Monoclinic VBiO2F2 from first principles

The starting structure is that of SbFeO2F2 (C2/c), with Fe replaced by V, and Sb replaced by Bi.

Method
VASP relaxed the atoms and the lattice in PBE+U, with PBE PAW potentials (O, F, V_pv, Bi), a 520 eV cutoff, Gaussian smearing of 0.05 eV, U = 3.25 eV on V d and 5×5×4 k-points along the computed cell's own vectors. r2SCAN was run once at that geometry, with no U, from the same starting spins. The spins are collinear and spin–orbit coupling is left out, so no moment has an orbital part. An atom's moment is the part within a sphere round it, so the atoms' moments needn't add up to the cell's. In a test, such moments on V to Ni lay typically 0.2 to 0.4 μB from measured ordered moments. In a test, a search of spin orders like the one below ended with antiparallel spins for three in four known antiferromagnets, and with parallel ones for seven in eight ferromagnets.

Computing times, on virtual CPUs of a shared Intel Xeon server
Method | k-points | Work | Runs | Total CPU time
PBE+U (VASP) | 5×5×4 | 1 cell of 12 atoms, relaxed | 9 | 4.9 h
r2SCAN (VASP) | 5×5×4 | 1 cell of 12 atoms, fixed geometry | 1 | 75 min
A total includes any relaxation, mostly from another method's geometry, and further runs for band edges, spin states, other properties or references, whose cells and meshes can differ.

The PBE+U formation energy is against the pure elements, each relaxed by the same method but with no U on V. It includes the fitted corrections of Wang et al. (2021) that the Materials Project uses: −0.687 eV for each O, −0.462 eV for each F and −1.700 eV for each V. In a test on known compounds, such values lay typically 0.05 eV per atom from measured enthalpies, and over 0.18 in one case of ten. It doesn't show whether the crystal is stable against other compounds.

Structure
The crystal is monoclinic (C2/c). Its 12-atom cell in POSCAR format:
VBiO2F2
1.0
6.0886 -2.5501 0.0105
6.0886 2.5501 0.0105
-1.342 0 5.6523
O F V Bi
4 4 2 2
Direct
0.0068 0.1946 0.9682
0.8054 0.9932 0.5318
0.9932 0.8054 0.0318
0.1946 0.0068 0.4682
0.6674 0.7185 0.2084
0.2815 0.3326 0.2916
0.3326 0.2815 0.7916
0.7185 0.6674 0.7084
0 0.5 0
0.5 0 0.5
0.8019 0.1981 0.25
0.1981 0.8019 0.75

Spin moments in μB, in the same order of atoms:
PBE+U: −0.03 0.03 −0.03 0.03 0.00 0.00 0.00 0.00 1.90 −1.90 0.00 0.00
r2SCAN: −0.03 0.03 −0.03 0.03 0.01 −0.01 0.01 −0.01 1.86 −1.86 0.00 0.00

Results
Net spin moment of the 12-atom cell: PBE+U gives 0.00 μB, r2SCAN gives 0.00 μB
Formation energy: PBE+U gives −2.536 eV/atom
Volume: PBE+U gives 14.63 Å³ per atom

In PBE+U the state given has antiparallel spins that cancel, and a gap at the computed k-points. Its spins started with sizes of 3 μB on V. The crystal was first relaxed from a start with parallel spins, and two other patterns of signs were then tried at that geometry. The lower lay 5 meV per atom of V below the first state, so it was relaxed in its turn and is the one given. The first had parallel spins, with a net moment of 4.00 μB for this cell. So small a difference leaves the true order open. The relaxation kept the symmetry of the atoms and their starting spins. Any distortions of under 0.02 Å were then averaged out.